Crystal record: MgZn3V2O8 (R-3m)

MgZn3V2O8 was derived from Mg2VO4 (I41/amd) by replacing 75% of the Mg by Zn in an ordered pattern.

Structure relaxed by r2SCAN in the program VASP. Relaxed separately: PBEsol (VASP) and the machine-learned potential MACE-MPA-0.

Computing times, on virtual CPUs of a shared Intel Xeon server
Method | k-points | One run
r2SCAN (VASP) | 8×8×8 | not given
PBEsol (VASP) | 8×8×8 | not given
HSE06 (VASP) | 4×4×4 | not given
MACE-MPA-0 | n/a | under 1 s on 1 CPU
PBEsol+DMFT (w2dynamics) | 6×6×6 | 20 min on 8 CPUs
One run is the wall time to compute the 14-atom cell from scratch, at fixed geometry with those k-points, plus any analysis of its bands, orbitals and charges, which differs between methods. DMFT's k-points and times are for primitive cells, which can have fewer atoms, and one run covers its bands and all the iterations of its loop.

r2SCAN often misses the gap of magnetic compounds like this one. Bulk MgZn3V2O8 was computed with parallel spins. At its relaxed geometry under PBEsol, one antiparallel start ends about 50 meV per magnetic atom higher, and no other order was tried.

The crystal is trigonal (R-3m). Its primitive cell in extended XYZ format, in Å:
14
Lattice="-2.9857 2.9547 4.2005 2.9547 -2.9547 4.1785 2.9857 2.9547 -4.2005" pbc="T T T"
O 2.947 1.467 3.132
O 2.985 1.488 -1.059
O 1.467 2.955 1.052
O 4.466 0 1.021
O 2.947 -1.467 3.132
O 0 1.467 3.142
O 1.467 0 5.216
O 1.48 0 1.057
Zn 2.966 1.477 1.036
Zn 1.489 2.955 -1.053
Zn -0.019 1.477 5.237
Mg 1.473 0 3.137
V 5.94 0 -0.022
V -0.008 2.955 2.095

Property | r2SCAN | PBEsol | MACE-MPA-0
Formation energy (eV/atom) | −2.228 | −2.018 | n/a
Spin moment per atom (μB) | 0.14 | 0.14 | n/a
Volume per atom (Å³) | 10.50 | 10.47 | 11.02
Bulk modulus (GPa) | n/a | n/a | 154

It has no band gap in r2SCAN. Dynamical mean-field theory (PBEsol+DMFT in w2dynamics; U = 5.8 eV and J = 0.64 eV on V d; a static U of 8 eV on O p) describes the paramagnet at 600 K. Such results depend on U and J, and a gap is typically 0.6 eV off. The paramagnet is an insulator, whose states are 77% V d just below the gap and 82% just above. It has a gap of about 0.3 eV and unscreened d moments of up to 1.0 μB.

At 0 K, MACE-MPA-0 finds no imaginary vibration at the zone centre. Its r2SCAN energy of mixing from Mg2VO4 and Zn2VO4 in the Fd-3m structure is −4 meV/atom.